Relaxed structures: CoPdNi4

A uniaxial stress strained CoPdNi4 along [100]. Positive strain is tensile. Indices refer to the conventional cell of the ordered crystal (C2/m). On the tetragonal axes of the simpler crystal in which Co and Pd aren't told apart, [100] is of the type <101>. The atoms and the rest of the lattice relaxed, so that the only stress is the imposed one.

CoPdNi4 (C2/m), spin-polarized, relaxed in r2SCAN:
{"group": "C2/m", "cell": {"a": 10.89, "b": 2.551, "c": 5.076, "beta": 103.5}, "sites": [["Co", "2b", 0, 0.5, 0], ["Ni", "4i", 0.1704, 0, 0.8455], ["Ni", "4i", 0.1712, 0, 0.3291], ["Pd", "2d", 0, 0.5, 0.5]]}

CoPdNi4 (C2/m), -3% uniaxial strain along [100], spin-polarized, relaxed in PBEsol:
{"group": "C2/m", "cell": {"a": 10.465, "b": 2.561, "c": 5.121, "beta": 103.75}, "sites": [["Co", "2b", 0, 0.5, 0], ["Ni", "4i", 0.1686, 0, 0.8459], ["Ni", "4i", 0.1718, 0, 0.3245], ["Pd", "2d", 0, 0.5, 0.5]]}

CoPdNi4 (C2/m), -3% uniaxial strain along [100], spin-polarized, relaxed in r2SCAN:
{"group": "C2/m", "cell": {"a": 10.563, "b": 2.584, "c": 5.148, "beta": 103.84}, "sites": [["Co", "2b", 0, 0.5, 0], ["Ni", "4i", 0.1701, 0, 0.8472], ["Ni", "4i", 0.1718, 0, 0.3279], ["Pd", "2d", 0, 0.5, 0.5]]}

CoPdNi4 (C2/m), -1.5% uniaxial strain along [100], spin-polarized, relaxed in PBEsol:
{"group": "C2/m", "cell": {"a": 10.627, "b": 2.546, "c": 5.086, "beta": 103.6}, "sites": [["Co", "2b", 0, 0.5, 0], ["Ni", "4i", 0.1688, 0, 0.845], ["Ni", "4i", 0.1714, 0, 0.3253], ["Pd", "2d", 0, 0.5, 0.5]]}

CoPdNi4 (C2/m), -1.5% uniaxial strain along [100], spin-polarized, relaxed in r2SCAN:
{"group": "C2/m", "cell": {"a": 10.727, "b": 2.566, "c": 5.11, "beta": 103.64}, "sites": [["Co", "2b", 0, 0.5, 0], ["Ni", "4i", 0.1702, 0, 0.8463], ["Ni", "4i", 0.1714, 0, 0.3284], ["Pd", "2d", 0, 0.5, 0.5]]}

CoPdNi4 (C2/m), +1.5% uniaxial strain along [100], spin-polarized, relaxed in PBEsol:
{"group": "C2/m", "cell": {"a": 10.951, "b": 2.519, "c": 5.026, "beta": 103.5}, "sites": [["Co", "2b", 0, 0.5, 0], ["Ni", "4i", 0.1693, 0, 0.8433], ["Ni", "4i", 0.1706, 0, 0.3268], ["Pd", "2d", 0, 0.5, 0.5]]}

CoPdNi4 (C2/m), +1.5% uniaxial strain along [100], spin-polarized, relaxed in r2SCAN:
{"group": "C2/m", "cell": {"a": 11.054, "b": 2.537, "c": 5.049, "beta": 103.47}, "sites": [["Co", "2b", 0, 0.5, 0], ["Ni", "4i", 0.1707, 0, 0.8448], ["Ni", "4i", 0.1709, 0, 0.3297], ["Pd", "2d", 0, 0.5, 0.5]]}

CoPdNi4 (C2/m), +3% uniaxial strain along [100], spin-polarized, relaxed in PBEsol:
{"group": "C2/m", "cell": {"a": 11.112, "b": 2.508, "c": 5.001, "beta": 103.53}, "sites": [["Co", "2b", 0, 0.5, 0], ["Ni", "4i", 0.1696, 0, 0.8426], ["Ni", "4i", 0.1703, 0, 0.3275], ["Pd", "2d", 0, 0.5, 0.5]]}

CoPdNi4 (C2/m), +3% uniaxial strain along [100], spin-polarized, relaxed in r2SCAN:
{"group": "C2/m", "cell": {"a": 11.217, "b": 2.524, "c": 5.025, "beta": 103.51}, "sites": [["Co", "2b", 0, 0.5, 0], ["Ni", "4i", 0.1707, 0, 0.3304], ["Ni", "4i", 0.1711, 0, 0.8443], ["Pd", "2d", 0, 0.5, 0.5]]}

CoPdNi4 (C2/m), +3% uniaxial strain along [100], other dimensions held, spin-polarized, relaxed in PBEsol:
{"group": "C2/m", "cell": {"a": 11.112, "b": 2.532, "c": 5.063, "beta": 103.91}, "sites": [["Co", "2b", 0, 0.5, 0], ["Ni", "4i", 0.1695, 0, 0.8433], ["Ni", "4i", 0.1703, 0, 0.3267], ["Pd", "2d", 0, 0.5, 0.5]]}

CoPdNi4 (C2/m), +3% uniaxial strain along [100], other dimensions held, spin-polarized, relaxed in r2SCAN:
{"group": "C2/m", "cell": {"a": 11.217, "b": 2.551, "c": 5.085, "beta": 103.89}, "sites": [["Co", "2b", 0, 0.5, 0], ["Ni", "4i", 0.1707, 0, 0.3302], ["Ni", "4i", 0.1711, 0, 0.8453], ["Pd", "2d", 0, 0.5, 0.5]]}
